Relaxed structures: Ti

Films of Ti with (10-10) faces were cut to different thicknesses. Each has the bulk's composition, and bare surfaces. The in-plane lattice was held at the bulk's, and all atoms relaxed.

The (10-10) surface of Ti (P63/mmc), 5.1 Å film, relaxed in PBE (Quantum ESPRESSO):
4
Lattice="2.9401 0 0 0 4.6523 0 0 0 16.3912" pbc="T T F"
Ti 1.47 3.489 6.637
Ti 0 1.163 7.443
Ti 0 3.489 8.948
Ti 1.47 1.163 9.754

The (10-10) surface of Ti (P63/mmc), 7.6 Å film, relaxed in PBE (Quantum ESPRESSO):
6
Lattice="2.9401 0 0 0 4.6523 0 0 0 18.9346" pbc="T T F"
Ti 1.47 3.489 6.583
Ti 0 1.163 7.441
Ti 0 3.489 8.991
Ti 1.47 1.163 9.944
Ti 1.47 3.489 11.494
Ti 0 1.163 12.352

The (10-10) surface of Ti (P63/mmc), 10.2 Å film, relaxed in PBE (Quantum ESPRESSO):
8
Lattice="2.9401 0 0 0 4.6523 0 0 0 21.478" pbc="T T F"
Ti 1.47 3.489 6.589
Ti 0 1.163 7.411
Ti 0 3.489 9.03
Ti 1.47 1.163 9.909
Ti 1.47 3.489 11.569
Ti 0 1.163 12.448
Ti 0 3.489 14.067
Ti 1.47 1.163 14.889

The (10-10) surface of Ti (P63/mmc), 12.7 Å film, relaxed in PBE (Quantum ESPRESSO):
10
Lattice="2.9401 0 0 0 4.6523 0 0 0 24.0214" pbc="T T F"
Ti 1.47 3.489 6.596
Ti 0 1.163 7.413
Ti 0 3.489 9.024
Ti 1.47 1.163 9.899
Ti 1.47 3.489 11.581
Ti 0 1.163 12.44
Ti 0 3.489 14.123
Ti 1.47 1.163 14.997
Ti 1.47 3.489 16.608
Ti 0 1.163 17.426
